Relaxed structures: In2Ga2N3As

A uniaxial stress strained In2Ga2N3As along [100]. Positive strain is tensile. Indices refer to the conventional cell of the ordered crystal (Pm). The atoms and the rest of the lattice relaxed, so that the only stress is the imposed one.

In2Ga2N3As (Pm), relaxed in SCAN (VASP):
{"group": "Pm", "cell": {"a": 5.786, "b": 3.552, "c": 6.196, "beta": 90.52}, "sites": [["As", "1a", 0.3774, 0, 0.1594], ["Ga", "1a", 0.5261, 0, 0.7949], ["Ga", "1b", 0.5202, 0.5, 0.3739], ["In", "1a", 0.9343, 0, 0.1658], ["In", "1b", 0.0185, 0.5, 0.6687], ["N", "1a", 0.864, 0, 0.8171], ["N", "1b", 0.4053, 0.5, 0.6686], ["N", "1b", 0.8542, 0.5, 0.3515]]}

In2Ga2N3As (Pm), -1.5% uniaxial strain along [100], relaxed in PBE (VASP):
{"group": "Pm", "cell": {"a": 5.776, "b": 3.595, "c": 6.308, "beta": 90.55}, "sites": [["As", "1a", 0.3796, 0, 0.1578], ["Ga", "1a", 0.5256, 0, 0.7933], ["Ga", "1b", 0.5189, 0.5, 0.3753], ["In", "1a", 0.933, 0, 0.1668], ["In", "1b", 0.0163, 0.5, 0.6687], ["N", "1a", 0.8657, 0, 0.8185], ["N", "1b", 0.4054, 0.5, 0.6676], ["N", "1b", 0.8555, 0.5, 0.3521]]}

In2Ga2N3As (Pm), -0.75% uniaxial strain along [100], relaxed in PBE (VASP):
{"group": "Pm", "cell": {"a": 5.82, "b": 3.59, "c": 6.295, "beta": 90.53}, "sites": [["As", "1a", 0.3788, 0, 0.1581], ["Ga", "1a", 0.5261, 0, 0.7937], ["Ga", "1b", 0.5197, 0.5, 0.3752], ["In", "1a", 0.9342, 0, 0.1666], ["In", "1b", 0.017, 0.5, 0.6685], ["N", "1a", 0.8647, 0, 0.8183], ["N", "1b", 0.4051, 0.5, 0.6676], ["N", "1b", 0.8545, 0.5, 0.3519]]}

In2Ga2N3As (Pm), +0.75% uniaxial strain along [100], relaxed in PBE (VASP):
{"group": "Pm", "cell": {"a": 5.908, "b": 3.572, "c": 6.283, "beta": 90.49}, "sites": [["As", "1a", 0.377, 0, 0.158], ["Ga", "1a", 0.5269, 0, 0.7941], ["Ga", "1b", 0.5222, 0.5, 0.3759], ["In", "1a", 0.9362, 0, 0.166], ["In", "1b", 0.0178, 0.5, 0.6682], ["N", "1a", 0.8628, 0, 0.8183], ["N", "1b", 0.4046, 0.5, 0.6675], ["N", "1b", 0.8526, 0.5, 0.3519]]}

In2Ga2N3As (Pm), +1.5% uniaxial strain along [100], relaxed in PBE (VASP):
{"group": "Pm", "cell": {"a": 5.952, "b": 3.561, "c": 6.281, "beta": 90.48}, "sites": [["As", "1a", 0.3761, 0, 0.1578], ["Ga", "1a", 0.5275, 0, 0.7943], ["Ga", "1b", 0.5234, 0.5, 0.3765], ["In", "1a", 0.9369, 0, 0.1656], ["In", "1b", 0.018, 0.5, 0.6679], ["N", "1a", 0.8619, 0, 0.8185], ["N", "1b", 0.4046, 0.5, 0.6674], ["N", "1b", 0.8517, 0.5, 0.352]]}

In2Ga2N3As (Pm), +1.5% uniaxial strain along [100], relaxed in SCAN (VASP):
{"group": "Pm", "cell": {"a": 5.872, "b": 3.542, "c": 6.174, "beta": 90.54}, "sites": [["As", "1a", 0.3771, 0, 0.1597], ["Ga", "1a", 0.5248, 0, 0.7955], ["Ga", "1b", 0.5226, 0.5, 0.3734], ["In", "1a", 0.9397, 0, 0.166], ["In", "1b", 0.0181, 0.5, 0.6691], ["N", "1a", 0.8611, 0, 0.8175], ["N", "1b", 0.4039, 0.5, 0.6678], ["N", "1b", 0.8527, 0.5, 0.351]]}

In2Ga2N3As (Pm), +1.5% uniaxial strain along [100], other dimensions held, relaxed in PBE (VASP):
{"group": "Pm", "cell": {"a": 5.952, "b": 3.582, "c": 6.285, "beta": 90.49}, "sites": [["As", "1a", 0.3766, 0, 0.1585], ["Ga", "1a", 0.5273, 0, 0.7943], ["Ga", "1b", 0.5231, 0.5, 0.3762], ["In", "1a", 0.9367, 0, 0.1659], ["In", "1b", 0.0175, 0.5, 0.668], ["N", "1a", 0.8622, 0, 0.8182], ["N", "1b", 0.4047, 0.5, 0.6675], ["N", "1b", 0.8519, 0.5, 0.3515]]}
